Relaxed structures: Ca6ZnGa

One point defect at a time was put into Ca6ZnGa: Zn vacancy; Ga-on-Zn antisite. The perfect cell has 32 atoms. Its lattice was held, and the atoms relaxed.

Ca6ZnGa (started in I4/mmm), relaxed in optB88-vdW (CP2K):
{"group": "C2/m", "cell": {"a": 7.498, "b": 7.498, "c": 10.131, "beta": 111.72}, "sites": [["Ca", "4i", 0.2492, 0.5, 0.4985], ["Ca", "8j", 0.1569, 0.2501, 0.8137], ["Ga", "2b", 0, 0.5, 0], ["Zn", "2a", 0, 0, 0]]}

A neutral Zn vacancy in Ca6ZnGa (I4/mmm), 32-atom cell, relaxed in r2SCAN (our DFT code):
{"group": "C2/m", "cell": {"a": 14.98, "b": 14.98, "c": 10.198, "beta": 111.55}, "sites": [["Ca", "4i", 0.1257, 0.5, 0.5002], ["Ca", "4i", 0.1258, 0, 0.5062], ["Ca", "8j", 0.0787, 0.3754, 0.8159], ["Ca", "8j", 0.08, 0.1262, 0.8169], ["Ca", "8j", 0.1246, 0.2493, 0.4983], ["Ca", "8j", 0.1701, 0.3751, 0.1825], ["Ca", "8j", 0.1727, 0.126, 0.1852], ["Ga", "4g", 0, 0.2487, 0], ["Ga", "4i", 0.2487, 0, 0.9998], ["Zn", "2b", 0, 0.5, 0], ["Zn", "4e", 0.25, 0.25, 0]]}

A neutral Zn vacancy in Ca6ZnGa (I4/mmm), 32-atom cell, relaxed in PBEsol (our DFT code) (doubtful: it relaxed to a cell whose proportions differ from the given one's by over 8%):
{"group": "C2/m", "cell": {"a": 14.785, "b": 14.785, "c": 10.008, "beta": 111.67}, "sites": [["Ca", "4i", 0.1258, 0.5, 0.5011], ["Ca", "4i", 0.1261, 0, 0.5065], ["Ca", "8j", 0.0783, 0.3754, 0.8136], ["Ca", "8j", 0.0791, 0.1259, 0.8146], ["Ca", "8j", 0.1245, 0.2495, 0.498], ["Ca", "8j", 0.1709, 0.375, 0.1853], ["Ca", "8j", 0.1728, 0.1256, 0.1869], ["Ga", "4g", 0, 0.2497, 0], ["Ga", "4i", 0.2495, 0, 0.9988], ["Zn", "2b", 0, 0.5, 0], ["Zn", "4e", 0.25, 0.25, 0]]}

A neutral Zn vacancy in Ca6ZnGa (I4/mmm), 32-atom cell, relaxed in optB88-vdW (CP2K):
{"group": "C2/m", "cell": {"a": 14.996, "b": 14.996, "c": 10.131, "beta": 111.72}, "sites": [["Ca", "4i", 0.1256, 0.5, 0.5008], ["Ca", "4i", 0.126, 0, 0.5057], ["Ca", "8j", 0.0783, 0.3754, 0.8136], ["Ca", "8j", 0.0792, 0.1258, 0.8145], ["Ca", "8j", 0.1245, 0.2495, 0.4981], ["Ca", "8j", 0.1708, 0.3751, 0.1852], ["Ca", "8j", 0.1728, 0.1256, 0.1872], ["Ga", "4g", 0, 0.2492, 0], ["Ga", "4i", 0.2492, 0, 0.9996], ["Zn", "2b", 0, 0.5, 0], ["Zn", "4e", 0.25, 0.25, 0]]}

A neutral Ga-on-Zn antisite in Ca6ZnGa (I4/mmm), 32-atom cell, relaxed in r2SCAN (our DFT code):
{"group": "C2/m", "cell": {"a": 14.98, "b": 14.98, "c": 10.198, "beta": 111.55}, "sites": [["Ca", "4i", 0.1249, 0.5, 0.5006], ["Ca", "4i", 0.1256, 0, 0.5014], ["Ca", "8j", 0.0787, 0.1248, 0.816], ["Ca", "8j", 0.0789, 0.3749, 0.8156], ["Ca", "8j", 0.1249, 0.2502, 0.4997], ["Ca", "8j", 0.1707, 0.1248, 0.184], ["Ca", "8j", 0.171, 0.3749, 0.1843], ["Ga", "2a", 0, 0, 0], ["Ga", "4g", 0, 0.2503, 0], ["Ga", "4i", 0.2497, 0.5, 0.0002], ["Zn", "2b", 0, 0.5, 0], ["Zn", "4e", 0.25, 0.25, 0]]}

A neutral Ga-on-Zn antisite in Ca6ZnGa (I4/mmm), 32-atom cell, relaxed in PBEsol (our DFT code) (doubtful: it relaxed to a cell whose proportions differ from the given one's by over 8%):
{"group": "C2/m", "cell": {"a": 14.785, "b": 14.785, "c": 10.008, "beta": 111.67}, "sites": [["Ca", "4i", 0.1251, 0.5, 0.5014], ["Ca", "4i", 0.1256, 0, 0.5013], ["Ca", "8j", 0.0782, 0.1249, 0.8135], ["Ca", "8j", 0.0783, 0.3749, 0.8135], ["Ca", "8j", 0.1247, 0.2503, 0.4989], ["Ca", "8j", 0.1713, 0.1249, 0.1865], ["Ca", "8j", 0.1716, 0.375, 0.1865], ["Ga", "2a", 0, 0, 0], ["Ga", "4g", 0, 0.2499, 0], ["Ga", "4i", 0.25, 0, 0.0001], ["Zn", "2b", 0, 0.5, 0], ["Zn", "4e", 0.25, 0.25, 0]]}

A neutral Ga-on-Zn antisite in Ca6ZnGa (I4/mmm), 32-atom cell, relaxed in optB88-vdW (CP2K):
{"group": "C2/m", "cell": {"a": 14.996, "b": 14.996, "c": 10.131, "beta": 111.72}, "sites": [["Ca", "4i", 0.1251, 0.5, 0.5013], ["Ca", "4i", 0.1256, 0, 0.5014], ["Ca", "8j", 0.0782, 0.1249, 0.8135], ["Ca", "8j", 0.0783, 0.3748, 0.8133], ["Ca", "8j", 0.1247, 0.2503, 0.499], ["Ca", "8j", 0.1714, 0.1249, 0.1865], ["Ca", "8j", 0.1716, 0.3749, 0.1868], ["Ga", "2a", 0, 0, 0], ["Ga", "4g", 0, 0.25, 0], ["Ga", "4i", 0.2499, 0.5, 0.0002], ["Zn", "2b", 0, 0.5, 0], ["Zn", "4e", 0.25, 0.25, 0]]}
